Crystal record: Rb2SICl3Br2 (Fmm2)

Rb2SICl3Br2 was built from Cs2SCl4Br2 (I4/mmm) by replacing 25% of the Cl by I in an ordered pattern, then replacing Cs by Rb.

r2SCAN: meta-GGA DFT (our DFT code), gave the structure
HSE06: hybrid DFT (Quantum ESPRESSO), at the r2SCAN geometry
PBEsol: plane-wave DFT (our DFT code), relaxed for itself

Computing times, on virtual CPUs of a shared Intel Xeon server
Method | k-points | One run
r2SCAN (our DFT code) | 5×5×5 | 1.8 min on 2 CPUs
PBEsol (our DFT code) | 5×5×5 | 2 min on 1 CPU
r2SCAN+SOC (our DFT code) | 5×5×5 | 6 min on 2 CPUs
TASK (VASP) | 5×5×5 | not given
DD-r2SCANH (our DFT code) | 3×3×3 | 3.3 min on 2 CPUs
HSE06 (Quantum ESPRESSO) | 3×3×3 | not given
One run is the wall time to compute the 9-atom cell from scratch, at fixed geometry with those k-points, plus any analysis of its bands, orbitals and charges, which differs between methods. One run of DD-r2SCANH (our DFT code) leaves out the run for its permittivity.

The HSE06 k-mesh misses a band edge, which was reached by a step of 0.18 eV along the r2SCAN bands. Spin-orbit coupling is left out of the properties listed below, though the crystal holds I. The formation energy's elemental references include the Br2 molecule, the I2 molecule and the S8 molecule.

The crystal is orthorhombic, Fmm2 (No. 42), with a = 10.443 Å, b = 10.569 Å, c = 10.336 Å. Its sites are S 4a (0, 0, 0.9980); I 4a (0, 0, 0.2556); Cl 4a (0, 0, 0.7647), 8d (0.2761, 0, 0.4964); Br 8c (0, 0.2624, 0.4971); Rb 8b (1/4, 1/4, 0.2473). S has 2 Br at 2.51, 3 Cl at 2.34 to 2.41 and 1 I at 2.66 Å.

Property | r2SCAN | HSE06 | PBEsol
Band gap (eV) | 1.47 | 2.14 | 1.16
Formation energy (eV/atom) | −1.072 | n/a | −1.008
Volume per atom (Å³) | 31.69 | n/a | 30.31
Harmonic-mean electron mass (m_e) | 0.463 | n/a | 0.408
Long-wavelength refractive index | 2.04 | n/a | 2.18
Highest TO phonon at Γ (cm⁻¹) | 316 | n/a | 325

In r2SCAN the gap is indirect; the valence edge is mainly I p and Br p. The hybrid DD-r2SCANH in our DFT code disagrees on the band gap, giving 2.85 eV.

At 0 K, r2SCAN finds a vibration that is very soft or unstable.